Crystal record: NaZn2AlSeS3 (Cm)

This crystal was modelled from NaMg2AlS4 (I-42m) by replacing 25% of the S by Se in an ordered pattern, then replacing Mg by Zn.

How was it computed?
GPAW relaxed the cell in PBEsol, with GPAW's PBE PAW data sets, plane waves to 550 eV, Gaussian smearing of 0.02 eV. A copy was also relaxed with the hybrid HSE06 (VASP) and the machine-learned potential PET-MAD-S 1.6.

Computing times, on virtual CPUs of a shared Intel Xeon server
Method | k-points | One run
PBEsol (GPAW) | 6×6×6 | 7.7 min on 4 CPUs
r2SCAN (GPAW) | 6×6×6 | 14 min on 8 CPUs
SCAN+rVV10 (VASP) | 6×6×6 | not given
HSE06 (VASP) | 3×3×3 | not given
PET-MAD-S 1.6 | n/a | under 1 s on 1 CPU
One run is the wall time to compute the 8-atom cell from scratch, at fixed geometry with those k-points, plus any analysis of its bands, orbitals and charges, which differs between methods. Semilocal runs correct the energies, forces and stresses of HSE06 (VASP) for a coarse k-mesh, and a single run's time leaves them out.

The formation energy's elemental references include the S8 molecule. The HSE06 k-mesh is coarse, which can put its gap about 0.05 eV off.

What does the calculation predict?
Property | Method and value
Band gap (eV) | PBEsol gives 2.09, HSE06 gives 3.26
Formation energy (eV/atom) | PBEsol gives −0.922, HSE06 gives −1.065, PET-MAD-S 1.6 gives −1.141
Volume per atom (Å³) | PBEsol gives 21.61, HSE06 gives 22.09, PET-MAD-S 1.6 gives 21.86
Bulk modulus (GPa) | PBEsol gives 58, PET-MAD-S 1.6 gives 57

In PBEsol the gap is nearly direct; the valence edge is mainly Se p and S p; the conduction edge is mainly Zn s and S s. The hybrid DD-PBE0 in the program VASP has no result, as it needs a permittivity, and no sound one was reached.

What is known of its stability?
At 0 K, PBEsol finds no imaginary vibration at the zone centre.

Where are the atoms?
{"space_group": "Cm (No. 8)", "abc_angstrom": [8.052, 8.206, 6.528], "angles": [90, 126.7, 90], "sites": [["Na", "2a", 0.0061, 0, 0.9726], ["Zn", "4b", 0.0006, 0.2558, 0.5075], ["Al", "2a", 0.4932, 0, 0.9988], ["Se", "2a", 0.8621, 0, 0.2609], ["S", "4b", 0.3622, 0.2196, 0.738], ["S", "2a", 0.4132, 0, 0.2768]]}